Relaxed structures: Ru4Rh2NiAl7

In Ru4Rh2NiAl7, every Ru atom was replaced by Cu, Ir or Pt. Each began in the structure of Ru4Rh2NiAl7, and the atoms and the lattice relaxed within its symmetry.

Cu4Rh2NiAl7 (C2/m), relaxed in PBEsol:
{"group": "C2/m", "cell": {"a": 12.845, "b": 4.102, "c": 8.744, "beta": 128.88}, "sites": [["Al", "2c", 0, 0, 0.5], ["Al", "4i", 0.0686, 0.5, 0.7871], ["Al", "4i", 0.1373, 0, 0.0656], ["Al", "4i", 0.2119, 0.5, 0.353], ["Cu", "4i", 0.0782, 0, 0.29], ["Cu", "4i", 0.2195, 0, 0.8611], ["Ni", "2b", 0, 0.5, 0], ["Rh", "4i", 0.1417, 0.5, 0.5727]]}

Cu4Rh2NiAl7 (C2/m), relaxed in HSE06:
{"group": "C2/m", "cell": {"a": 12.925, "b": 4.114, "c": 8.774, "beta": 128.85}, "sites": [["Al", "2c", 0, 0, 0.5], ["Al", "4i", 0.0678, 0.5, 0.7857], ["Al", "4i", 0.137, 0, 0.0667], ["Al", "4i", 0.2126, 0.5, 0.3536], ["Cu", "4i", 0.0785, 0, 0.2912], ["Cu", "4i", 0.2198, 0, 0.8614], ["Ni", "2b", 0, 0.5, 0], ["Rh", "4i", 0.1407, 0.5, 0.5715]]}

Ir4Rh2NiAl7 (C2/m), relaxed in PBEsol:
{"group": "C2/m", "cell": {"a": 12.515, "b": 4.222, "c": 8.948, "beta": 128.95}, "sites": [["Al", "2c", 0, 0, 0.5], ["Al", "4i", 0.0693, 0.5, 0.7866], ["Al", "4i", 0.1377, 0, 0.0687], ["Al", "4i", 0.211, 0.5, 0.3516], ["Ir", "4i", 0.0729, 0, 0.2891], ["Ir", "4i", 0.2158, 0, 0.8593], ["Ni", "2b", 0, 0.5, 0], ["Rh", "4i", 0.1445, 0.5, 0.5764]]}

Ir4Rh2NiAl7 (C2/m), relaxed in HSE06:
{"group": "C2/m", "cell": {"a": 12.429, "b": 4.232, "c": 8.963, "beta": 128.96}, "sites": [["Al", "2c", 0, 0, 0.5], ["Al", "4i", 0.0694, 0.5, 0.7858], ["Al", "4i", 0.1366, 0, 0.068], ["Al", "4i", 0.2102, 0.5, 0.3517], ["Ir", "4i", 0.0726, 0, 0.2908], ["Ir", "4i", 0.2173, 0, 0.8604], ["Ni", "2b", 0, 0.5, 0], ["Rh", "4i", 0.1451, 0.5, 0.5776]]}

Pt4Rh2NiAl7 (C2/m), relaxed in PBEsol:
{"group": "C2/m", "cell": {"a": 13.644, "b": 4.103, "c": 8.845, "beta": 129.28}, "sites": [["Al", "2c", 0, 0, 0.5], ["Al", "4i", 0.0649, 0.5, 0.7804], ["Al", "4i", 0.1346, 0, 0.0637], ["Al", "4i", 0.212, 0.5, 0.3537], ["Ni", "2b", 0, 0.5, 0], ["Pt", "4i", 0.0805, 0, 0.2921], ["Pt", "4i", 0.2296, 0, 0.8676], ["Rh", "4i", 0.1374, 0.5, 0.5747]]}

Pt4Rh2NiAl7 (C2/m), relaxed in HSE06:
{"group": "C2/m", "cell": {"a": 13.633, "b": 4.107, "c": 8.859, "beta": 129.28}, "sites": [["Al", "2c", 0, 0, 0.5], ["Al", "4i", 0.064, 0.5, 0.7796], ["Al", "4i", 0.1335, 0, 0.0639], ["Al", "4i", 0.2112, 0.5, 0.3519], ["Ni", "2b", 0, 0.5, 0], ["Pt", "4i", 0.0817, 0, 0.2963], ["Pt", "4i", 0.2298, 0, 0.8688], ["Rh", "4i", 0.1376, 0.5, 0.5767]]}

Cu4Rh2NiAl7 (C2/m), held on the lattice of Ru4Rh2NiAl7, relaxed in r2SCAN:
{"group": "C2/m", "cell": {"a": 12.562, "b": 4.19, "c": 8.883, "beta": 128.89}, "sites": [["Al", "2c", 0, 0, 0.5], ["Al", "4i", 0.0686, 0.5, 0.7863], ["Al", "4i", 0.1377, 0, 0.0659], ["Al", "4i", 0.2119, 0.5, 0.3539], ["Cu", "4i", 0.0768, 0, 0.2884], ["Cu", "4i", 0.2198, 0, 0.8599], ["Ni", "2b", 0, 0.5, 0], ["Rh", "4i", 0.1439, 0.5, 0.5755]]}

Cu4Rh2NiAl7 (C2/m), held on the lattice of Ru4Rh2NiAl7, relaxed in PBEsol:
{"group": "C2/m", "cell": {"a": 12.54, "b": 4.182, "c": 8.867, "beta": 128.89}, "sites": [["Al", "2c", 0, 0, 0.5], ["Al", "4i", 0.0686, 0.5, 0.7863], ["Al", "4i", 0.1377, 0, 0.0655], ["Al", "4i", 0.212, 0.5, 0.3541], ["Cu", "4i", 0.0774, 0, 0.2888], ["Cu", "4i", 0.22, 0, 0.8596], ["Ni", "2b", 0, 0.5, 0], ["Rh", "4i", 0.1439, 0.5, 0.5757]]}

Cu4Rh2NiAl7 (C2/m), held on the lattice of Ru4Rh2NiAl7, relaxed in HSE06:
{"group": "C2/m", "cell": {"a": 12.521, "b": 4.176, "c": 8.853, "beta": 128.87}, "sites": [["Al", "2c", 0, 0, 0.5], ["Al", "4i", 0.0678, 0.5, 0.7849], ["Al", "4i", 0.1375, 0, 0.0666], ["Al", "4i", 0.2126, 0.5, 0.3547], ["Cu", "4i", 0.0775, 0, 0.2893], ["Cu", "4i", 0.2202, 0, 0.8602], ["Ni", "2b", 0, 0.5, 0], ["Rh", "4i", 0.1435, 0.5, 0.5755]]}
